Relaxed structures: Ni2GeSi

Films of Ni2GeSi with (001) faces were cut to different thicknesses. Each has the bulk's composition, and bare surfaces. Indices refer to the conventional cell of the ordered crystal (P21/m). The in-plane lattice was held at the bulk's, and all atoms relaxed.

The (001) surface of Ni2GeSi (P21/m), 5.7 Å film, relaxed in PBEsol (Quantum ESPRESSO):
8
Lattice="3.3763 0 0 0 5.2199 0 0 0 17.6315" pbc="T T F"
Ge 0.844 0.9 6.609
Ni 2.532 2.47 7.272
Ni 2.532 5.121 7.864
Si 0.844 3.602 8.233
Si 2.532 1.602 9.399
Ni 0.844 0.082 9.768
Ni 0.844 2.733 10.36
Ge 2.532 4.304 11.023

The (001) surface of Ni2GeSi (P21/m), 11.3 Å film, relaxed in PBEsol (Quantum ESPRESSO):
16
Lattice="3.3763 0 0 0 5.2199 0 0 0 23.2907" pbc="T T F"
Ge 0.844 0.948 6.556
Ni 2.532 2.53 7.209
Ni 2.532 5.142 7.821
Si 0.844 3.573 8.289
Si 2.532 1.629 9.287
Ni 0.844 0.052 9.834
Ni 0.844 2.612 10.509
Ge 2.532 4.228 11.133
Ge 0.844 0.967 12.157
Ni 2.532 2.582 12.781
Ni 2.532 5.143 13.457
Si 0.844 3.565 14.003
Si 2.532 1.622 15.002
Ni 0.844 0.053 15.47
Ni 0.844 2.665 16.081
Ge 2.532 4.246 16.735

The (001) surface of Ni2GeSi (P21/m), 17.0 Å film, relaxed in PBEsol (Quantum ESPRESSO):
24
Lattice="3.3763 0 0 0 5.2199 0 0 0 28.9499" pbc="T T F"
Ge 0.844 0.946 6.54
Ni 2.532 2.533 7.211
Ni 2.532 5.15 7.816
Si 0.844 3.579 8.286
Si 2.532 1.636 9.283
Ni 0.844 0.057 9.829
Ni 0.844 2.619 10.516
Ge 2.532 4.236 11.126
Ge 0.844 0.969 12.154
Ni 2.532 2.59 12.774
Ni 2.532 5.138 13.458
Si 0.844 3.546 14.018
Si 2.532 1.641 14.932
Ni 0.844 0.048 15.492
Ni 0.844 2.597 16.176
Ge 2.532 4.217 16.796
Ge 0.844 0.951 17.823
Ni 2.532 2.567 18.434
Ni 2.532 5.13 19.121
Si 0.844 3.55 19.667
Si 2.532 1.607 20.664
Ni 0.844 0.036 21.134
Ni 0.844 2.654 21.739
Ge 2.532 4.241 22.41
